Relaxed structures: HfZr3N4

In HfZr3N4, one N atom in 32 (next to 6 Zr) was replaced by C, O or S. All runs used one cell of 64 atoms, in which the atoms and the lattice relaxed.

C substituting for N (next to 6 Zr) in HfZr3N4 (Pm-3m), 1 in 32, relaxed in r2SCAN (VASP):
{"group": "Pm-3m", "cell": {"a": 9.147}, "sites": [["C", "1a", 0, 0, 0], ["Hf", "8g", 0.2513, 0.2513, 0.2513], ["N", "1b", 0.5, 0.5, 0.5], ["N", "3c", 0, 0.5, 0.5], ["N", "3d", 0, 0, 0.5], ["N", "12i", 0, 0.2507, 0.2507], ["N", "12j", 0.2496, 0.2496, 0.5], ["Zr", "6e", 0, 0, 0.2472], ["Zr", "6f", 0.2495, 0.5, 0.5], ["Zr", "12h", 0, 0.2501, 0.5]]}

C substituting for N (next to 6 Zr) in HfZr3N4 (Pm-3m), 1 in 32, relaxed in PBEsol (VASP):
{"group": "Pm-3m", "cell": {"a": 9.086}, "sites": [["C", "1a", 0, 0, 0], ["Hf", "8g", 0.2509, 0.2509, 0.2509], ["N", "1b", 0.5, 0.5, 0.5], ["N", "3c", 0, 0.5, 0.5], ["N", "3d", 0, 0, 0.5], ["N", "12i", 0, 0.2505, 0.2505], ["N", "12j", 0.2498, 0.2498, 0.5], ["Zr", "6e", 0, 0, 0.2482], ["Zr", "6f", 0.2497, 0.5, 0.5], ["Zr", "12h", 0, 0.25, 0.5]]}

O substituting for N (next to 6 Zr) in HfZr3N4 (Pm-3m), 1 in 32, relaxed in r2SCAN (VASP):
{"group": "Pm-3m", "cell": {"a": 9.139}, "sites": [["Hf", "8g", 0.2494, 0.2494, 0.2494], ["N", "1b", 0.5, 0.5, 0.5], ["N", "3c", 0, 0.5, 0.5], ["N", "3d", 0, 0, 0.5], ["N", "12i", 0, 0.2491, 0.2491], ["N", "12j", 0.2502, 0.2502, 0.5], ["O", "1a", 0, 0, 0], ["Zr", "6e", 0, 0, 0.2599], ["Zr", "6f", 0.2516, 0.5, 0.5], ["Zr", "12h", 0, 0.2505, 0.5]]}

O substituting for N (next to 6 Zr) in HfZr3N4 (Pm-3m), 1 in 32, relaxed in PBEsol (VASP):
{"group": "Pm-3m", "cell": {"a": 9.078}, "sites": [["Hf", "8g", 0.2494, 0.2494, 0.2494], ["N", "1b", 0.5, 0.5, 0.5], ["N", "3c", 0, 0.5, 0.5], ["N", "3d", 0, 0, 0.5], ["N", "12i", 0, 0.2494, 0.2494], ["N", "12j", 0.2502, 0.2502, 0.5], ["O", "1a", 0, 0, 0], ["Zr", "6e", 0, 0, 0.2583], ["Zr", "6f", 0.2511, 0.5, 0.5], ["Zr", "12h", 0, 0.2506, 0.5]]}

S substituting for N (next to 6 Zr) in HfZr3N4 (Pm-3m), 1 in 32, relaxed in r2SCAN (VASP):
{"group": "Pm-3m", "cell": {"a": 9.185}, "sites": [["Hf", "8g", 0.2496, 0.2496, 0.2496], ["N", "1b", 0.5, 0.5, 0.5], ["N", "3c", 0, 0.5, 0.5], ["N", "3d", 0, 0, 0.5], ["N", "12i", 0, 0.2507, 0.2507], ["N", "12j", 0.2503, 0.2503, 0.5], ["S", "1a", 0, 0, 0], ["Zr", "6e", 0, 0, 0.2692], ["Zr", "6f", 0.2528, 0.5, 0.5], ["Zr", "12h", 0, 0.2517, 0.5]]}

S substituting for N (next to 6 Zr) in HfZr3N4 (Pm-3m), 1 in 32, relaxed in PBEsol (VASP):
{"group": "Pm-3m", "cell": {"a": 9.122}, "sites": [["Hf", "8g", 0.2497, 0.2497, 0.2497], ["N", "1b", 0.5, 0.5, 0.5], ["N", "3c", 0, 0.5, 0.5], ["N", "3d", 0, 0, 0.5], ["N", "12i", 0, 0.2507, 0.2507], ["N", "12j", 0.2502, 0.2502, 0.5], ["S", "1a", 0, 0, 0], ["Zr", "6e", 0, 0, 0.268], ["Zr", "6f", 0.252, 0.5, 0.5], ["Zr", "12h", 0, 0.2519, 0.5]]}
